Relaxed structures: HfZrO4

Films of HfZrO4 with (010) faces were cut to different thicknesses. Each has the bulk's composition, and bare surfaces. Indices refer to the conventional cell of the ordered crystal (P21/m). On the tetragonal axes of the simpler crystal in which Zr and Hf aren't told apart, (010) is of the type {100}. The in-plane lattice was held at the bulk's, and all atoms relaxed.

The (010) surface of HfZrO4 (P21/m), 5.4 Å film, relaxed in PBE (Quantum ESPRESSO):
18
Lattice="6.3787 -0.0067 0 -2.289 5.958 0 0 0 16.609" pbc="T T F"
O -0.067 0.825 5.871
O 0.447 5.641 6.446
O 4.726 2.785 6.497
Zr 0.337 2.671 6.591
O 2.244 3.712 6.717
Hf 2.471 5.734 6.651
O 4.019 0.803 8.305
O 1.109 1.724 8.305
Zr 3.855 3.09 8.305
O -0.33 3.742 8.305
O 3.828 5.238 8.305
Hf -0.361 5.81 8.305
O 2.244 3.712 9.892
Zr 0.337 2.671 10.018
Hf 2.471 5.734 9.958
O 4.726 2.785 10.112
O 0.447 5.641 10.164
O -0.067 0.825 10.738
